Relaxed structures: MgGeN2

Biaxial strain was applied to MgGeN2 in the (0001) plane. Positive strain is tensile. Indices refer to the conventional cell of the ordered crystal (P3m1). The atoms and the rest of the lattice relaxed, so that the only stress is the imposed one.

MgGeN2 (P3m1), relaxed in PBE+D3 (VASP):
{"group": "P3m1", "cell": {"a": 3.232, "c": 5.401}, "sites": [["Ge", "1c", "2/3", "1/3", 0.0273], ["Mg", "1a", 0, 0, 0.4882], ["N", "1a", 0, 0, 0.8862], ["N", "1c", "2/3", "1/3", 0.3582]]}

MgGeN2 (P3m1), -3% biaxial strain in the (0001) plane, relaxed in PBEsol (Quantum ESPRESSO):
{"group": "P3m1", "cell": {"a": 3.113, "c": 5.445}, "sites": [["Ge", "1c", "2/3", "1/3", 0.0291], ["Mg", "1a", 0, 0, 0.4937], ["N", "1a", 0, 0, 0.887], ["N", "1c", "2/3", "1/3", 0.3503]]}

MgGeN2 (P3m1), -3% biaxial strain in the (0001) plane, relaxed in PBE+D3 (VASP):
{"group": "P3m1", "cell": {"a": 3.135, "c": 5.475}, "sites": [["Ge", "1c", "2/3", "1/3", 0.0293], ["Mg", "1a", 0, 0, 0.4929], ["N", "1a", 0, 0, 0.8839], ["N", "1c", "2/3", "1/3", 0.3538]]}

MgGeN2 (P3m1), -3% biaxial strain in the (0001) plane, relaxed in r2SCAN (VASP):
{"group": "P3m1", "cell": {"a": 3.117, "c": 5.441}, "sites": [["Ge", "1c", "2/3", "1/3", 0.0287], ["Mg", "1a", 0, 0, 0.4928], ["N", "1a", 0, 0, 0.8861], ["N", "1c", "2/3", "1/3", 0.3524]]}

MgGeN2 (P3m1), -1.5% biaxial strain in the (0001) plane, relaxed in PBEsol (Quantum ESPRESSO):
{"group": "P3m1", "cell": {"a": 3.161, "c": 5.408}, "sites": [["Ge", "1c", "2/3", "1/3", 0.028], ["Mg", "1a", 0, 0, 0.4913], ["N", "1a", 0, 0, 0.8882], ["N", "1c", "2/3", "1/3", 0.3525]]}

MgGeN2 (P3m1), -1.5% biaxial strain in the (0001) plane, relaxed in PBE+D3 (VASP):
{"group": "P3m1", "cell": {"a": 3.183, "c": 5.438}, "sites": [["Ge", "1c", "2/3", "1/3", 0.0283], ["Mg", "1a", 0, 0, 0.4906], ["N", "1a", 0, 0, 0.8851], ["N", "1c", "2/3", "1/3", 0.356]]}

MgGeN2 (P3m1), -1.5% biaxial strain in the (0001) plane, relaxed in r2SCAN (VASP):
{"group": "P3m1", "cell": {"a": 3.165, "c": 5.403}, "sites": [["Ge", "1c", "2/3", "1/3", 0.0277], ["Mg", "1a", 0, 0, 0.4904], ["N", "1a", 0, 0, 0.8874], ["N", "1c", "2/3", "1/3", 0.3546]]}

MgGeN2 (P3m1), +1.5% biaxial strain in the (0001) plane, relaxed in PBE+D3 (VASP):
{"group": "P3m1", "cell": {"a": 3.28, "c": 5.364}, "sites": [["Ge", "1c", "2/3", "1/3", 0.0262], ["Mg", "1a", 0, 0, 0.4861], ["N", "1a", 0, 0, 0.8873], ["N", "1c", "2/3", "1/3", 0.3604]]}

MgGeN2 (P3m1), +1.5% biaxial strain in the (0001) plane, relaxed in r2SCAN (VASP):
{"group": "P3m1", "cell": {"a": 3.262, "c": 5.325}, "sites": [["Ge", "1c", "2/3", "1/3", 0.0257], ["Mg", "1a", 0, 0, 0.4857], ["N", "1a", 0, 0, 0.8895], ["N", "1c", "2/3", "1/3", 0.3591]]}

MgGeN2 (P3m1), +3% biaxial strain in the (0001) plane, relaxed in PBEsol (Quantum ESPRESSO):
{"group": "P3m1", "cell": {"a": 3.305, "c": 5.289}, "sites": [["Ge", "1c", "2/3", "1/3", 0.025], ["Mg", "1a", 0, 0, 0.4845], ["N", "1a", 0, 0, 0.8912], ["N", "1c", "2/3", "1/3", 0.3594]]}

MgGeN2 (P3m1), +3% biaxial strain in the (0001) plane, relaxed in PBE+D3 (VASP):
{"group": "P3m1", "cell": {"a": 3.329, "c": 5.325}, "sites": [["Ge", "1c", "2/3", "1/3", 0.0252], ["Mg", "1a", 0, 0, 0.4839], ["N", "1a", 0, 0, 0.8882], ["N", "1c", "2/3", "1/3", 0.3626]]}

MgGeN2 (P3m1), +3% biaxial strain in the (0001) plane, relaxed in r2SCAN (VASP):
{"group": "P3m1", "cell": {"a": 3.31, "c": 5.284}, "sites": [["Ge", "1c", "2/3", "1/3", 0.0247], ["Mg", "1a", 0, 0, 0.4834], ["N", "1a", 0, 0, 0.8905], ["N", "1c", "2/3", "1/3", 0.3614]]}

MgGeN2 (P3m1), +3% biaxial strain in the (0001) plane, other dimensions held, relaxed in PBEsol (Quantum ESPRESSO):
{"group": "P3m1", "cell": {"a": 3.305, "c": 5.369}, "sites": [["Ge", "1c", "2/3", "1/3", 0.0267], ["Mg", "1a", 0, 0, 0.4848], ["N", "1a", 0, 0, 0.8915], ["N", "1c", "2/3", "1/3", 0.357]]}

MgGeN2 (P3m1), +3% biaxial strain in the (0001) plane, other dimensions held, relaxed in PBE+D3 (VASP):
{"group": "P3m1", "cell": {"a": 3.329, "c": 5.401}, "sites": [["Ge", "1c", "2/3", "1/3", 0.0268], ["Mg", "1a", 0, 0, 0.4843], ["N", "1a", 0, 0, 0.8885], ["N", "1c", "2/3", "1/3", 0.3603]]}

MgGeN2 (P3m1), +3% biaxial strain in the (0001) plane, other dimensions held, relaxed in r2SCAN (VASP):
{"group": "P3m1", "cell": {"a": 3.31, "c": 5.364}, "sites": [["Ge", "1c", "2/3", "1/3", 0.0264], ["Mg", "1a", 0, 0, 0.4837], ["N", "1a", 0, 0, 0.8909], ["N", "1c", "2/3", "1/3", 0.3589]]}
